Relaxed structures: Ga2AlN3

Biaxial strain was applied to Ga2AlN3 in the (0001) plane. Positive strain is tensile. Indices refer to the conventional cell of the ordered crystal (P3m1). On the cubic axes of the simpler crystal in which Al and Ga aren't told apart, (0001) is of the type {111}. The atoms and the rest of the lattice relaxed, so that the only stress is the imposed one.

Ga2AlN3 (P3m1), +1% biaxial strain in the (0001) plane, relaxed in PBE (VASP):
{"group": "P3m1", "cell": {"a": 3.213, "c": 7.763}, "sites": [["Al", "1b", "1/3", "2/3", 0.3326], ["Ga", "1a", 0, 0, 0.0021], ["Ga", "1c", "2/3", "1/3", 0.6633], ["N", "1a", 0, 0, 0.2577], ["N", "1b", "1/3", "2/3", 0.5773], ["N", "1c", "2/3", "1/3", 0.9169]]}

Ga2AlN3 (P3m1), +1% biaxial strain in the (0001) plane, relaxed in r2SCAN (VASP):
{"group": "P3m1", "cell": {"a": 3.186, "c": 7.695}, "sites": [["Al", "1b", "1/3", "2/3", 0.3326], ["Ga", "1a", 0, 0, 0.002], ["Ga", "1c", "2/3", "1/3", 0.6634], ["N", "1a", 0, 0, 0.2575], ["N", "1b", "1/3", "2/3", 0.5775], ["N", "1c", "2/3", "1/3", 0.917]]}

Ga2AlN3 (P3m1), +2% biaxial strain in the (0001) plane, relaxed in PBE (VASP):
{"group": "P3m1", "cell": {"a": 3.244, "c": 7.735}, "sites": [["Al", "1b", "1/3", "2/3", 0.3322], ["Ga", "1a", 0, 0, 0.0015], ["Ga", "1c", "2/3", "1/3", 0.6627], ["N", "1a", 0, 0, 0.2582], ["N", "1b", "1/3", "2/3", 0.578], ["N", "1c", "2/3", "1/3", 0.9175]]}

Ga2AlN3 (P3m1), +2% biaxial strain in the (0001) plane, relaxed in r2SCAN (VASP):
{"group": "P3m1", "cell": {"a": 3.217, "c": 7.665}, "sites": [["Al", "1b", "1/3", "2/3", 0.3322], ["Ga", "1a", 0, 0, 0.0013], ["Ga", "1c", "2/3", "1/3", 0.6628], ["N", "1a", 0, 0, 0.2579], ["N", "1b", "1/3", "2/3", 0.5782], ["N", "1c", "2/3", "1/3", 0.9176]]}

Ga2AlN3 (P3m1), +3% biaxial strain in the (0001) plane, relaxed in PBEsol (Quantum ESPRESSO):
{"group": "P3m1", "cell": {"a": 3.249, "c": 7.632}, "sites": [["Al", "1b", "1/3", "2/3", 0.3315], ["Ga", "1a", 0, 0, 0.0003], ["Ga", "1c", "2/3", "1/3", 0.6623], ["N", "1a", 0, 0, 0.258], ["N", "1b", "1/3", "2/3", 0.5796], ["N", "1c", "2/3", "1/3", 0.9182]]}

Ga2AlN3 (P3m1), +3% biaxial strain in the (0001) plane, relaxed in PBE (VASP):
{"group": "P3m1", "cell": {"a": 3.276, "c": 7.707}, "sites": [["Al", "1b", "1/3", "2/3", 0.3318], ["Ga", "1a", 0, 0, 0.0009], ["Ga", "1c", "2/3", "1/3", 0.6622], ["N", "1a", 0, 0, 0.2586], ["N", "1b", "1/3", "2/3", 0.5785], ["N", "1c", "2/3", "1/3", 0.918]]}

Ga2AlN3 (P3m1), +3% biaxial strain in the (0001) plane, relaxed in r2SCAN (VASP):
{"group": "P3m1", "cell": {"a": 3.249, "c": 7.636}, "sites": [["Al", "1b", "1/3", "2/3", 0.3318], ["Ga", "1a", 0, 0, 0.0006], ["Ga", "1c", "2/3", "1/3", 0.6623], ["N", "1a", 0, 0, 0.2584], ["N", "1b", "1/3", "2/3", 0.5789], ["N", "1c", "2/3", "1/3", 0.9181]]}

Ga2AlN3 (P3m1), +3% biaxial strain in the (0001) plane, other dimensions held, relaxed in PBEsol (Quantum ESPRESSO):
{"group": "P3m1", "cell": {"a": 3.249, "c": 7.725}, "sites": [["Al", "1b", "1/3", "2/3", 0.3321], ["Ga", "1a", 0, 0, 0.001], ["Ga", "1c", "2/3", "1/3", 0.663], ["N", "1a", 0, 0, 0.2573], ["N", "1b", "1/3", "2/3", 0.5789], ["N", "1c", "2/3", "1/3", 0.9176]]}

Ga2AlN3 (P3m1), +3% biaxial strain in the (0001) plane, other dimensions held, relaxed in PBE (VASP):
{"group": "P3m1", "cell": {"a": 3.276, "c": 7.793}, "sites": [["Al", "1b", "1/3", "2/3", 0.3324], ["Ga", "1a", 0, 0, 0.0014], ["Ga", "1c", "2/3", "1/3", 0.6628], ["N", "1a", 0, 0, 0.2581], ["N", "1b", "1/3", "2/3", 0.5779], ["N", "1c", "2/3", "1/3", 0.9174]]}

Ga2AlN3 (P3m1), +3% biaxial strain in the (0001) plane, other dimensions held, relaxed in r2SCAN (VASP):
{"group": "P3m1", "cell": {"a": 3.249, "c": 7.726}, "sites": [["Al", "1b", "1/3", "2/3", 0.3323], ["Ga", "1a", 0, 0, 0.0013], ["Ga", "1c", "2/3", "1/3", 0.6628], ["N", "1a", 0, 0, 0.2579], ["N", "1b", "1/3", "2/3", 0.5782], ["N", "1c", "2/3", "1/3", 0.9176]]}
